Crystal record: HfTiAg (I4mm)

The starting structure is that of Ti2Ag (I4/mmm), with half of the Ti replaced by Hf in one ordered arrangement.

PBEsol: plane-wave DFT (VASP), gave the structure
PET-OMat-S: machine-learned potential, relaxed for itself

Computing times, on virtual CPUs of a shared server
Method | k-points | One run
PBEsol (VASP) | 13×13×13 | 2 min on 1 CPU
PET-OMat-S | n/a | under 1 s on 1 CPU
One run is the wall time to compute the 3-atom cell from scratch, at fixed geometry with those k-points, plus any analysis of its bands, orbitals and charges, which differs between methods.

The density of states is a broadened average over interpolated bands, and can be 20% or more from the value at the Fermi level itself. The Fermi velocity is from interpolated bands, which at times puts it 10 to 20% too low.

Property | PBEsol | PET-OMat-S
Formation energy (eV/atom) | −0.092 | −0.085
Volume per atom (Å³) | 18.20 | 19.08
Bulk modulus (GPa) | 125 | 105
Density of states at E_F (states/eV per atom) | 0.50 | n/a
Shear modulus (GPa) | 53 | 44
Debye temperature from elasticity (K) | 288 | 266
Highest phonon at Γ (cm⁻¹) | 248 | 235
Mean Fermi velocity (10⁵ m/s) | 4.0 | n/a

It has no band gap in PBEsol, and the states at the Fermi level are mainly Ti d and Hf d.

At 0 K, PBEsol finds no imaginary vibration at the zone centre.

The crystal is tetragonal (I4mm). Its primitive cell in extended XYZ format, in Å:
3
Lattice="0 -3.0703 0 -3.0703 0 0 1.5352 -1.5352 -5.791" pbc="T T T"
Ti 0 -3.07 -3.897
Ag -1.535 -1.535 -5.701
Hf -1.535 -1.535 -1.984